Relaxed structures: Ga2AlAs3

Films of Ga2AlAs3 with (010) faces were cut to different thicknesses. Each has the bulk's composition, and bare surfaces. Indices refer to the conventional cell of the ordered crystal (Imm2). On the cubic axes of the simpler crystal in which Al and Ga aren't told apart, (010) is of the type {110}. The in-plane lattice was held at the bulk's, and all atoms relaxed.

Ga2AlAs3 (Imm2), relaxed in PBE (GPAW):
{"group": "Imm2", "cell": {"a": 4.076, "b": 12.214, "c": 5.75}, "sites": [["Al", "2a", 0, 0, 0.0007], ["As", "2b", 0, 0.5, 0.7475], ["As", "4d", 0, 0.1659, 0.751], ["Ga", "4d", 0, 0.3334, 0.9999]]}

The (010) surface of Ga2AlAs3 (Imm2), 6.1 Å film, relaxed in PBE (GPAW):
6
Lattice="4.076 0 0 0 5.7497 0 0 0 17.0625" pbc="T T F"
As 2.038 1.468 6.274
Ga 0 0.222 6.899
Al 2.038 2.607 8.531
As 0 4.076 8.531
Ga 0 0.222 10.164
As 2.038 1.468 10.789

The (010) surface of Ga2AlAs3 (Imm2), 12.2 Å film, relaxed in PBE (GPAW):
12
Lattice="4.076 0 0 0 5.7497 0 0 0 23.1545" pbc="T T F"
As 2.038 1.517 6.259
Ga 0 0.329 6.989
Al 2.038 2.76 8.418
As 0 4.182 8.562
As 2.038 1.365 10.503
Ga 0 5.659 10.606
Ga 2.038 2.785 12.548
As 0 4.24 12.651
As 2.038 1.307 14.592
Al 0 5.635 14.736
Ga 2.038 3.204 16.166
As 0 4.391 16.895

The (010) surface of Ga2AlAs3 (Imm2), 18.3 Å film, relaxed in PBE (GPAW):
18
Lattice="4.076 0 0 0 5.7497 0 0 0 29.2465" pbc="T T F"
As 2.038 1.55 6.256
Ga 0 0.358 6.975
Al 2.038 2.786 8.421
As 0 4.209 8.544
As 2.038 1.398 10.513
Ga 0 5.693 10.578
Ga 2.038 2.81 12.574
As 0 4.255 12.608
As 2.038 1.369 14.623
Al 0 5.701 14.623
As 0 4.255 16.638
Ga 2.038 2.81 16.672
As 2.038 1.398 18.734
Ga 0 5.693 18.669
As 0 4.209 20.703
Al 2.038 2.786 20.825
Ga 0 0.358 22.272
As 2.038 1.55 22.99
